Relaxed structures: PbSnS2

Films of PbSnS2 with (010) faces were cut to different thicknesses. Each has the bulk's composition, and bare surfaces. The in-plane lattice was held at the bulk's, and all atoms relaxed.

PbSnS2 (Pmmn), relaxed in PBEsol (VASP):
{"group": "Pmmn", "origin": 2, "cell": {"a": 4.103, "b": 5.834, "c": 8.222}, "sites": [["Pb", "2a", 0.25, 0.25, 0.6256], ["S", "2b", 0.25, 0.75, 0.118], ["S", "2b", 0.25, 0.75, 0.6323], ["Sn", "2a", 0.25, 0.25, 0.1233]]}

The (010) surface of PbSnS2 (Pmmn), 5.8 Å film, relaxed in PBEsol (VASP):
8
Lattice="8.2224 0 0 0 4.1026 0 0 0 15.9171" pbc="T T F"
Pb 5.136 0 6.545
Sn 1.027 0 6.556
S 3.037 2.051 6.715
S 7.235 2.051 6.801
S 0.987 0 9.117
S 5.186 0 9.202
Pb 3.087 2.051 9.372
Sn 7.195 2.051 9.361

The (010) surface of PbSnS2 (Pmmn), 8.8 Å film, relaxed in PBEsol (VASP):
12
Lattice="8.2224 0 0 0 4.1026 0 0 0 18.8342" pbc="T T F"
Sn 0.909 0 6.633
Pb 5.022 0 6.571
S 3.153 2.051 6.565
S 7.364 2.051 6.649
S 0.99 0 9.417
S 5.202 0 9.417
Pb 3.063 2.051 9.417
Sn 7.173 2.051 9.417
Sn 0.909 0 12.201
S 7.364 2.051 12.185
Pb 5.022 0 12.263
S 3.153 2.051 12.27

The (010) surface of PbSnS2 (Pmmn), 11.7 Å film, relaxed in PBEsol (VASP):
16
Lattice="8.2224 0 0 0 4.1026 0 0 0 21.7513" pbc="T T F"
Sn 1.035 0 6.473
Pb 5.115 0 6.504
S 3.014 2.051 6.575
S 7.208 2.051 6.683
S 0.968 0 9.065
S 5.161 0 9.208
Pb 3.061 2.051 9.312
Sn 7.209 2.051 9.27
Pb 5.162 0 12.44
Sn 1.013 0 12.482
S 3.061 2.051 12.543
S 7.255 2.051 12.686
S 1.014 0 15.068
S 5.208 0 15.176
Pb 3.107 2.051 15.247
Sn 7.188 2.051 15.279
